Relaxed structures: Zr2V3Al

In Zr2V3Al, every V atom was replaced by Ti, Mo or W. Each began in the structure of Zr2V3Al, and the atoms and the lattice relaxed within its symmetry.

Zr2V3Al (R-3m), relaxed in BEEF-vdW (VASP):
{"group": "R-3m", "cell": {"a": 5.102, "c": 13.589}, "sites": [["Al", "3a", 0, 0, 0], ["V", "9d", 0, 0.5, 0.5], ["Zr", "6c", 0, 0, 0.3762]]}

Zr2Ti3Al (R-3m), unstable to distortion according to a learned potential, relaxed in PBEsol (our DFT code):
{"group": "R-3m", "cell": {"a": 5.268, "c": 13.804}, "sites": [["Al", "3a", 0, 0, 0], ["Ti", "9d", 0, 0.5, 0.5], ["Zr", "6c", 0, 0, 0.37]]}

Zr2Ti3Al (R-3m), unstable to distortion according to a learned potential, relaxed in BEEF-vdW (VASP):
{"group": "R-3m", "cell": {"a": 5.346, "c": 13.896}, "sites": [["Al", "3a", 0, 0, 0], ["Ti", "9d", 0, 0.5, 0.5], ["Zr", "6c", 0, 0, 0.3707]]}

Zr2Ti3Al (R-3m), unstable to distortion according to a learned potential, relaxed in r2SCAN+SOC (our DFT code):
{"group": "R-3m", "cell": {"a": 5.353, "c": 13.859}, "sites": [["Al", "3a", 0, 0, 0], ["Ti", "9d", 0, 0.5, 0.5], ["Zr", "6c", 0, 0, 0.3712]]}

Zr2Mo3Al (R-3m), relaxed in PBEsol (our DFT code):
{"group": "R-3m", "cell": {"a": 5.191, "c": 13.495}, "sites": [["Al", "3a", 0, 0, 0], ["Mo", "9d", 0, 0.5, 0.5], ["Zr", "6c", 0, 0, 0.3776]]}

Zr2Mo3Al (R-3m), relaxed in BEEF-vdW (VASP):
{"group": "R-3m", "cell": {"a": 5.262, "c": 13.611}, "sites": [["Al", "3a", 0, 0, 0], ["Mo", "9d", 0, 0.5, 0.5], ["Zr", "6c", 0, 0, 0.3774]]}

Zr2Mo3Al (R-3m), relaxed in r2SCAN+SOC (our DFT code):
{"group": "R-3m", "cell": {"a": 5.23, "c": 13.622}, "sites": [["Al", "3a", 0, 0, 0], ["Mo", "9d", 0, 0.5, 0.5], ["Zr", "6c", 0, 0, 0.3779]]}

Zr2W3Al (R-3m), relaxed in PBEsol (our DFT code):
{"group": "R-3m", "cell": {"a": 5.245, "c": 13.421}, "sites": [["Al", "3a", 0, 0, 0], ["W", "9d", 0, 0.5, 0.5], ["Zr", "6c", 0, 0, 0.377]]}

Zr2W3Al (R-3m), relaxed in BEEF-vdW (VASP):
{"group": "R-3m", "cell": {"a": 5.313, "c": 13.514}, "sites": [["Al", "3a", 0, 0, 0], ["W", "9d", 0, 0.5, 0.5], ["Zr", "6c", 0, 0, 0.3767]]}

Zr2W3Al (R-3m), relaxed in r2SCAN+SOC (our DFT code):
{"group": "R-3m", "cell": {"a": 5.282, "c": 13.503}, "sites": [["Al", "3a", 0, 0, 0], ["W", "9d", 0, 0.5, 0.5], ["Zr", "6c", 0, 0, 0.3773]]}

Zr2Mo3Al (R-3m), held on the lattice of Zr2V3Al, relaxed in r2SCAN (our DFT code):
{"group": "R-3m", "cell": {"a": 5.084, "c": 13.578}, "sites": [["Al", "3a", 0, 0, 0], ["Mo", "9d", 0, 0.5, 0.5], ["Zr", "6c", 0, 0, 0.3774]]}

Zr2Mo3Al (R-3m), held on the lattice of Zr2V3Al, relaxed in PBEsol (our DFT code):
{"group": "R-3m", "cell": {"a": 5.023, "c": 13.506}, "sites": [["Al", "3a", 0, 0, 0], ["Mo", "9d", 0, 0.5, 0.5], ["Zr", "6c", 0, 0, 0.3772]]}

Zr2Mo3Al (R-3m), held on the lattice of Zr2V3Al, relaxed in BEEF-vdW (VASP):
{"group": "R-3m", "cell": {"a": 5.102, "c": 13.59}, "sites": [["Al", "3a", 0, 0, 0], ["Mo", "9d", 0, 0.5, 0.5], ["Zr", "6c", 0, 0, 0.3771]]}

Zr2Mo3Al (R-3m), held on the lattice of Zr2V3Al, relaxed in r2SCAN+SOC (our DFT code):
{"group": "R-3m", "cell": {"a": 5.085, "c": 13.566}, "sites": [["Al", "3a", 0, 0, 0], ["Mo", "9d", 0, 0.5, 0.5], ["Zr", "6c", 0, 0, 0.3775]]}
